Relaxed structures: WAlO4

In WAlO4, one W atom in 8 was replaced by Hf or Bi. All runs used one cell of 48 atoms, in which the atoms and the lattice relaxed.

Hf substituting for W in WAlO4 (C2/m), 1 in 8, relaxed in r2SCAN:
48
Lattice="0.1773 5.7821 -4.5632 -0.1773 5.7821 4.5632 9.1311 0 0.0106" pbc="T T T"
O 8.414 5.787 -3.641
O 3.77 5.925 -3.631
O 1.537 4.331 -3.211
O 6.089 7.23 -3.188
O 1.515 7.259 -3.196
O 6.141 4.356 -3.108
Al 7.036 5.763 -2.346
Al 6.867 2.919 -2.242
Al 2.282 5.798 -2.241
Al 6.873 8.651 -2.234
O 7.834 4.319 -1.351
O 3.276 4.372 -1.405
O 3.254 7.198 -1.387
O 7.833 7.228 -1.376
O 1.076 2.897 -1.022
O 5.669 5.778 -0.987
O 1.058 8.661 -1.025
O 5.5 2.91 -0.887
O 0.941 5.779 -0.911
O 5.547 8.554 -0.947
W 4.566 1.432 0.005
W 0 1.573 0
W 0 4.209 0
W 4.566 4.491 0.005
W 4.566 7.06 0.005
W 0 7.341 0
W 0 9.985 0
Hf 4.566 10.02 0.005
O 3.631 2.91 0.898
O 8.191 5.779 0.922
O 8.055 2.897 1.033
O 3.462 5.778 0.997
O 3.584 8.554 0.957
O 8.073 8.661 1.036
O 1.297 4.319 1.361
O 5.855 4.372 1.415
O 1.298 7.228 1.387
O 5.877 7.198 1.398
Al 2.258 8.651 2.245
Al 2.264 2.919 2.253
Al 6.849 5.798 2.252
Al 2.095 5.763 2.356
O 2.99 4.356 3.119
O 7.594 4.331 3.222
O 3.042 7.23 3.198
O 7.616 7.259 3.207
O 5.361 5.925 3.642
O 0.717 5.787 3.652

Hf substituting for W in WAlO4 (C2/m), 1 in 8, relaxed in PBEsol:
48
Lattice="0.1767 5.775 -4.5679 -0.1767 5.775 4.5679 9.1416 0 0.0123" pbc="T T T"
O 8.426 5.779 -3.646
O 3.773 5.916 -3.632
O 1.536 4.327 -3.215
O 1.516 7.249 -3.2
O 6.096 7.222 -3.192
O 6.144 4.353 -3.114
Al 7.043 5.758 -2.347
Al 6.876 2.916 -2.244
Al 2.286 5.79 -2.243
Al 6.885 8.641 -2.237
O 7.844 4.316 -1.351
O 3.28 4.364 -1.403
O 3.259 7.19 -1.388
O 7.843 7.218 -1.376
O 1.073 2.893 -1.021
O 5.671 5.771 -0.984
O 1.057 8.651 -1.024
O 5.506 2.908 -0.888
O 0.939 5.771 -0.909
O 5.555 8.543 -0.947
W 4.571 1.431 0.006
W 0 1.569 0
W 0 4.206 0
W 4.571 4.48 0.006
W 4.571 7.057 0.006
W 0 7.329 0
W 0 9.974 0
Hf 4.571 10.006 0.006
O 3.635 2.908 0.9
O 8.202 5.771 0.921
O 8.068 2.893 1.033
O 3.471 5.771 0.997
O 3.587 8.543 0.959
O 8.085 8.651 1.036
O 1.298 4.316 1.363
O 5.862 4.364 1.415
O 1.298 7.218 1.388
O 5.882 7.19 1.4
Al 2.257 8.641 2.249
Al 2.265 2.916 2.256
Al 6.855 5.79 2.255
Al 2.099 5.758 2.36
O 2.997 4.353 3.127
O 7.606 4.327 3.227
O 3.046 7.222 3.204
O 7.626 7.249 3.212
O 5.368 5.916 3.644
O 0.716 5.779 3.659

Hf substituting for W in WAlO4 (C2/m), 1 in 8, relaxed in r2SCAN+SOC:
48
Lattice="0.1773 5.7824 -4.5619 -0.1773 5.7824 4.5619 9.1283 0 0.0104" pbc="T T T"
O 8.412 5.787 -3.64
O 3.769 5.925 -3.63
O 1.537 4.332 -3.211
O 6.087 7.23 -3.187
O 1.515 7.259 -3.195
O 6.138 4.356 -3.108
Al 7.034 5.763 -2.345
Al 6.865 2.92 -2.241
Al 2.281 5.799 -2.24
Al 6.871 8.652 -2.233
O 7.832 4.319 -1.35
O 3.276 4.372 -1.404
O 3.254 7.199 -1.387
O 7.831 7.229 -1.376
O 1.076 2.897 -1.022
O 5.667 5.779 -0.986
O 1.057 8.662 -1.025
O 5.497 2.91 -0.886
O 0.94 5.779 -0.91
O 5.545 8.554 -0.946
W 4.564 1.431 0.005
W 0 1.573 0
W 0 4.209 0
W 4.564 4.492 0.005
W 4.564 7.061 0.005
W 0 7.342 0
W 0 9.986 0
Hf 4.564 10.021 0.005
O 3.631 2.91 0.896
O 8.189 5.779 0.921
O 8.052 2.897 1.032
O 3.461 5.779 0.997
O 3.583 8.554 0.956
O 8.071 8.662 1.035
O 1.296 4.319 1.361
O 5.853 4.372 1.414
O 1.297 7.229 1.386
O 5.875 7.199 1.397
Al 2.257 8.652 2.244
Al 2.263 2.92 2.252
Al 6.847 5.799 2.251
Al 2.095 5.763 2.355
O 2.99 4.356 3.118
O 7.592 4.332 3.221
O 3.042 7.23 3.197
O 7.613 7.259 3.206
O 5.359 5.925 3.641
O 0.717 5.787 3.651

Hf substituting for W in WAlO4 (C2/m), 1 in 8, relaxed in HSE06:
48
Lattice="0.1804 5.7718 -4.5574 -0.1804 5.7718 4.5574 9.1194 0 0.004" pbc="T T T"
O 8.411 5.776 -3.648
O 3.774 5.922 -3.635
O 1.536 4.323 -3.21
O 1.513 7.246 -3.193
O 6.083 7.219 -3.19
O 6.139 4.348 -3.107
Al 7.032 5.752 -2.349
Al 6.861 2.913 -2.244
Al 2.273 5.788 -2.233
Al 6.864 8.635 -2.235
O 7.828 4.309 -1.352
O 3.274 4.367 -1.403
O 3.251 7.183 -1.385
O 7.826 7.217 -1.378
O 1.07 2.89 -1.016
O 5.655 5.767 -0.985
O 1.051 8.647 -1.018
O 5.487 2.907 -0.885
O 0.931 5.768 -0.904
O 5.534 8.532 -0.946
W 4.56 1.43 0.002
W 0 1.571 0
W 0 4.197 0
W 4.56 4.484 0.002
W 4.56 7.041 0.002
W 0 7.332 0
W 0 9.966 0
Hf 4.56 10.003 0.002
O 3.633 2.907 0.889
O 8.188 5.768 0.908
O 3.585 8.532 0.95
O 8.049 2.89 1.02
O 3.464 5.767 0.989
O 8.068 8.647 1.022
O 1.291 4.309 1.356
O 5.846 4.367 1.407
O 1.293 7.217 1.382
O 5.868 7.183 1.389
Al 2.258 2.913 2.248
Al 6.846 5.788 2.237
Al 2.256 8.635 2.239
Al 2.088 5.752 2.353
O 2.981 4.348 3.111
O 7.584 4.323 3.214
O 3.037 7.219 3.194
O 7.607 7.246 3.197
O 5.345 5.922 3.639
O 0.708 5.776 3.652

Bi substituting for W in WAlO4 (C2/m), 1 in 8, relaxed in r2SCAN:
48
Lattice="0.1675 5.8399 -4.5685 -0.1675 5.8399 4.5685 9.1429 0 0.0307" pbc="T T T"
O 3.755 6.079 -3.587
O 8.273 5.86 -3.508
O 1.549 4.393 -3.227
O 1.464 7.298 -3.176
O 6.068 7.334 -3.166
O 6.217 4.366 -3.045
Al 2.427 5.866 -2.307
Al 2.288 2.9 -2.24
Al 6.899 5.831 -2.22
Al 2.248 8.761 -2.217
O 3.292 4.35 -1.418
O 3.215 7.295 -1.355
O 7.864 4.389 -1.334
O 7.814 7.264 -1.344
O 5.68 2.951 -0.962
O 1.078 5.834 -1.015
O 0.941 2.926 -0.906
O 5.531 5.781 -0.88
O 5.569 8.514 -0.939
O 0.878 8.754 -0.909
W 0 1.353 0
W 4.571 1.648 0.015
W 4.571 4.239 0.015
W 0 4.519 0
W 0 7.175 0
W 4.571 7.249 0.015
Bi 4.571 10.279 0.015
W 0 10.36 0
O 8.202 2.926 0.937
O 3.612 5.781 0.91
O 8.265 8.754 0.94
O 3.463 2.951 0.993
O 8.065 5.834 1.046
O 3.574 8.514 0.969
O 5.851 4.35 1.449
O 1.278 4.389 1.365
O 1.329 7.264 1.375
O 5.928 7.295 1.385
Al 6.895 8.761 2.248
Al 6.855 2.9 2.271
Al 2.244 5.831 2.25
Al 6.716 5.866 2.338
O 2.926 4.366 3.076
O 3.075 7.334 3.197
O 7.679 7.298 3.206
O 7.593 4.393 3.258
O 0.87 5.86 3.539
O 5.387 6.079 3.618

Bi substituting for W in WAlO4 (C2/m), 1 in 8, relaxed in PBEsol:
48
Lattice="0.1661 5.8396 -4.5753 -0.1661 5.8396 4.5753 9.1577 0 0.0341" pbc="T T T"
O 3.765 6.094 -3.593
O 8.293 5.862 -3.511
O 1.552 4.393 -3.234
O 1.468 7.298 -3.182
O 6.08 7.338 -3.171
O 6.234 4.363 -3.041
Al 2.427 5.865 -2.311
Al 2.29 2.9 -2.24
Al 6.918 5.83 -2.225
Al 2.251 8.759 -2.221
O 3.299 4.355 -1.42
O 3.221 7.29 -1.356
O 7.883 4.379 -1.331
O 7.83 7.263 -1.344
O 1.077 5.837 -1.014
O 0.938 2.927 -0.904
O 5.677 2.96 -0.949
O 5.551 5.776 -0.885
O 5.58 8.496 -0.94
O 0.874 8.755 -0.907
W 0 1.362 0
W 4.579 1.635 0.017
W 4.579 4.263 0.017
W 0 4.524 0
W 0 7.18 0
W 4.579 7.236 0.017
Bi 4.579 10.263 0.017
W 0 10.359 0
O 8.219 2.927 0.938
O 3.607 5.776 0.919
O 8.284 8.755 0.941
O 3.48 2.96 0.983
O 8.081 5.837 1.048
O 3.578 8.496 0.974
O 1.275 4.379 1.365
O 1.328 7.263 1.378
O 5.936 7.29 1.39
O 5.859 4.355 1.454
Al 6.868 2.9 2.274
Al 2.239 5.83 2.259
Al 6.73 5.865 2.345
Al 6.906 8.759 2.255
O 2.923 4.363 3.075
O 3.078 7.338 3.205
O 7.689 7.298 3.216
O 7.606 4.393 3.268
O 0.865 5.862 3.545
O 5.393 6.094 3.627

Bi substituting for W in WAlO4 (C2/m), 1 in 8, relaxed in r2SCAN+SOC:
48
Lattice="0.1684 5.8399 -4.5667 -0.1684 5.8399 4.5667 9.1394 0 0.0287" pbc="T T T"
O 3.755 6.076 -3.586
O 8.27 5.86 -3.509
O 1.549 4.392 -3.225
O 1.464 7.298 -3.175
O 6.066 7.334 -3.167
O 6.214 4.367 -3.047
Al 2.427 5.864 -2.306
Al 2.287 2.9 -2.24
Al 6.896 5.833 -2.22
Al 2.248 8.76 -2.217
O 3.29 4.349 -1.418
O 3.213 7.295 -1.355
O 7.86 4.391 -1.336
O 7.811 7.264 -1.346
O 5.678 2.95 -0.964
O 1.078 5.833 -1.015
O 0.94 2.926 -0.906
O 5.527 5.782 -0.88
O 5.567 8.516 -0.94
O 0.878 8.753 -0.909
W 0 1.352 0
W 4.57 1.65 0.014
W 4.57 4.238 0.014
W 0 4.517 0
W 0 7.174 0
W 4.57 7.251 0.014
Bi 4.57 10.282 0.014
W 0 10.359 0
O 8.2 2.926 0.934
O 3.612 5.782 0.909
O 8.261 8.753 0.938
O 3.461 2.95 0.993
O 8.062 5.833 1.044
O 3.573 8.516 0.969
O 5.849 4.349 1.446
O 1.279 4.391 1.365
O 1.328 7.264 1.375
O 5.926 7.295 1.384
Al 2.243 5.833 2.248
Al 6.891 8.76 2.245
Al 6.852 2.9 2.269
Al 6.712 5.864 2.335
O 2.925 4.367 3.075
O 3.073 7.334 3.195
O 7.675 7.298 3.203
O 7.591 4.392 3.254
O 0.869 5.86 3.538
O 5.384 6.076 3.615
